Relaxed structures: LiAg2

A uniaxial stress strained LiAg2 along [1-100]. Positive strain is tensile. The atoms and the rest of the lattice relaxed, so that the only stress is the imposed one.

LiAg2 (P-62m), -1.2% uniaxial strain along [1-100], relaxed in PBE (GPAW):
{"group": "Amm2", "cell": {"a": 2.881, "b": 13.288, "c": 7.804}, "sites": [["Ag", "2a", 0, 0, 0.6906], ["Ag", "2b", 0.5, 0, 0.3562], ["Ag", "4d", 0, 0.1542, 0.1543], ["Ag", "4e", 0.5, 0.1781, 0.8229], ["Li", "2b", 0.5, 0, 0.9994], ["Li", "4d", 0, 0.1667, 0.4997]]}

LiAg2 (P-62m), -2.4% uniaxial strain along [1-100], relaxed in PBE (GPAW):
{"group": "Amm2", "cell": {"a": 2.89, "b": 13.126, "c": 7.841}, "sites": [["Ag", "2a", 0, 0, 0.6908], ["Ag", "2b", 0.5, 0, 0.3573], ["Ag", "4d", 0, 0.1535, 0.1538], ["Ag", "4e", 0.5, 0.1788, 0.8233], ["Li", "2b", 0.5, 0, 0.9985], ["Li", "4d", 0, 0.1667, 0.4995]]}

LiAg2 (P-62m), -3.6% uniaxial strain along [1-100], relaxed in PBE (GPAW):
{"group": "Amm2", "cell": {"a": 2.901, "b": 12.965, "c": 7.876}, "sites": [["Ag", "2a", 0, 0, 0.6911], ["Ag", "2b", 0.5, 0, 0.3588], ["Ag", "4d", 0, 0.1525, 0.1532], ["Ag", "4e", 0.5, 0.1796, 0.8237], ["Li", "2b", 0.5, 0, 0.9973], ["Li", "4d", 0, 0.1668, 0.4995]]}

LiAg2 (P-62m), -3.6% uniaxial strain along [1-100], other dimensions held, relaxed in PBE (GPAW):
{"group": "Amm2", "cell": {"a": 2.874, "b": 12.965, "c": 7.765}, "sites": [["Ag", "2a", 0, 0, 0.692], ["Ag", "2b", 0.5, 0, 0.3591], ["Ag", "4d", 0, 0.1525, 0.1529], ["Ag", "4e", 0.5, 0.1797, 0.8229], ["Li", "2b", 0.5, 0, 0.9979], ["Li", "4d", 0, 0.1667, 0.4998]]}
